Relaxed structures: GaSb

Films of GaSb with (110) faces were cut to different thicknesses. Each has the bulk's composition, and bare surfaces. The in-plane lattice was held at the bulk's, and all atoms relaxed.

The (110) surface of GaSb (F-43m), 13.0 Å film, relaxed in PBEsol (VASP):
12
Lattice="6.1128 0 0 0 4.3224 0 0 0 23.8034" pbc="T T F"
Sb 1.432 0 6.215
Ga 2.702 2.161 7.024
Ga 0.137 0 8.55
Sb 4.712 2.161 8.708
Sb 1.618 0 10.767
Ga 3.152 2.161 10.872
Ga 0.096 0 12.931
Sb 4.675 2.161 13.037
Sb 1.656 0 15.095
Ga 3.194 2.161 15.254
Ga 5.758 0 16.78
Sb 4.488 2.161 17.588

The (110) surface of GaSb (F-43m), 17.3 Å film, relaxed in PBEsol (VASP):
16
Lattice="6.1128 0 0 0 4.3224 0 0 0 28.1247" pbc="T T F"
Sb 1.404 0 6.219
Ga 2.678 2.161 7.017
Ga 0.119 0 8.561
Sb 4.692 2.161 8.696
Sb 1.593 0 10.781
Ga 3.126 2.161 10.852
Ga 0.07 0 12.95
Sb 4.656 2.161 13.009
Sb 1.6 0 15.116
Ga 3.126 2.161 15.174
Ga 0.07 0 17.273
Sb 4.649 2.161 17.343
Sb 1.635 0 19.429
Ga 3.176 2.161 19.564
Ga 5.734 0 21.108
Sb 4.46 2.161 21.905
